Relaxed structures: HfRhCuZn

In HfRhCuZn, one Hf atom in 8 was replaced by Ti or Nb. All runs used one cell of 32 atoms, in which the atoms and the lattice relaxed.

HfRhCuZn (F-43m), relaxed in PBEsol:
{"group": "F-43m", "cell": {"a": 6.183}, "sites": [["Cu", "4c", 0.25, 0.25, 0.25], ["Hf", "4a", 0, 0, 0], ["Rh", "4d", 0.25, 0.25, 0.75], ["Zn", "4b", 0, 0, 0.5]]}

HfRhCuZn (F-43m), relaxed in HSE06:
{"group": "F-43m", "cell": {"a": 6.246}, "sites": [["Cu", "4c", 0.25, 0.25, 0.25], ["Hf", "4a", 0, 0, 0], ["Rh", "4d", 0.25, 0.25, 0.75], ["Zn", "4b", 0, 0, 0.5]]}

Ti substituting for Hf in HfRhCuZn (F-43m), 1 in 8, relaxed in r2SCAN:
{"group": "F-43m", "cell": {"a": 12.38}, "sites": [["Cu", "16e", 0.1213, 0.1213, 0.8787], ["Cu", "16e", 0.1251, 0.1251, 0.3749], ["Hf", "4b", 0, 0, 0.5], ["Hf", "24g", 0.0004, 0.25, 0.25], ["Rh", "16e", 0.1214, 0.1214, 0.1214], ["Rh", "16e", 0.1249, 0.1249, 0.6249], ["Ti", "4a", 0, 0, 0], ["Zn", "4c", 0.25, 0.25, 0.25], ["Zn", "4d", 0.25, 0.25, 0.75], ["Zn", "24f", 0, 0, 0.2497]]}

Ti substituting for Hf in HfRhCuZn (F-43m), 1 in 8, relaxed in PBEsol:
{"group": "F-43m", "cell": {"a": 12.32}, "sites": [["Cu", "16e", 0.1213, 0.1213, 0.8787], ["Cu", "16e", 0.1252, 0.1252, 0.3748], ["Hf", "4b", 0, 0, 0.5], ["Hf", "24g", 0.0004, 0.25, 0.25], ["Rh", "16e", 0.1213, 0.1213, 0.1213], ["Rh", "16e", 0.1249, 0.1249, 0.6249], ["Ti", "4a", 0, 0, 0], ["Zn", "4c", 0.25, 0.25, 0.25], ["Zn", "4d", 0.25, 0.25, 0.75], ["Zn", "24f", 0, 0, 0.2498]]}

Ti substituting for Hf in HfRhCuZn (F-43m), 1 in 8, relaxed in HSE06:
{"group": "F-43m", "cell": {"a": 12.442}, "sites": [["Cu", "16e", 0.121, 0.121, 0.879], ["Cu", "16e", 0.1252, 0.1252, 0.3748], ["Hf", "4b", 0, 0, 0.5], ["Hf", "24g", 0.0005, 0.25, 0.25], ["Rh", "16e", 0.1213, 0.1213, 0.1213], ["Rh", "16e", 0.1249, 0.1249, 0.6249], ["Ti", "4a", 0, 0, 0], ["Zn", "4c", 0.25, 0.25, 0.25], ["Zn", "4d", 0.25, 0.25, 0.75], ["Zn", "24f", 0, 0, 0.2493]]}

Nb substituting for Hf in HfRhCuZn (F-43m), 1 in 8, relaxed in r2SCAN:
{"group": "F-43m", "cell": {"a": 12.403}, "sites": [["Cu", "16e", 0.1233, 0.1233, 0.8767], ["Cu", "16e", 0.1253, 0.1253, 0.3747], ["Hf", "4b", 0, 0, 0.5], ["Hf", "24g", 0.0005, 0.25, 0.25], ["Nb", "4a", 0, 0, 0], ["Rh", "16e", 0.1221, 0.1221, 0.1221], ["Rh", "16e", 0.1247, 0.1247, 0.6247], ["Zn", "4c", 0.25, 0.25, 0.25], ["Zn", "4d", 0.25, 0.25, 0.75], ["Zn", "24f", 0, 0, 0.2499]]}

Nb substituting for Hf in HfRhCuZn (F-43m), 1 in 8, relaxed in PBEsol:
{"group": "F-43m", "cell": {"a": 12.342}, "sites": [["Cu", "16e", 0.1233, 0.1233, 0.8767], ["Cu", "16e", 0.1253, 0.1253, 0.3747], ["Hf", "4b", 0, 0, 0.5], ["Hf", "24g", 0.0005, 0.25, 0.25], ["Nb", "4a", 0, 0, 0], ["Rh", "16e", 0.1222, 0.1222, 0.1222], ["Rh", "16e", 0.1247, 0.1247, 0.6247], ["Zn", "4c", 0.25, 0.25, 0.25], ["Zn", "4d", 0.25, 0.25, 0.75], ["Zn", "24f", 0, 0, 0.2498]]}

Nb substituting for Hf in HfRhCuZn (F-43m), 1 in 8, relaxed in HSE06:
{"group": "F-43m", "cell": {"a": 12.462}, "sites": [["Cu", "16e", 0.1229, 0.1229, 0.8771], ["Cu", "16e", 0.1254, 0.1254, 0.3746], ["Hf", "4b", 0, 0, 0.5], ["Hf", "24g", 0.0009, 0.25, 0.25], ["Nb", "4a", 0, 0, 0], ["Rh", "16e", 0.1217, 0.1217, 0.1217], ["Rh", "16e", 0.1246, 0.1246, 0.6246], ["Zn", "4c", 0.25, 0.25, 0.25], ["Zn", "4d", 0.25, 0.25, 0.75], ["Zn", "24f", 0, 0, 0.2493]]}
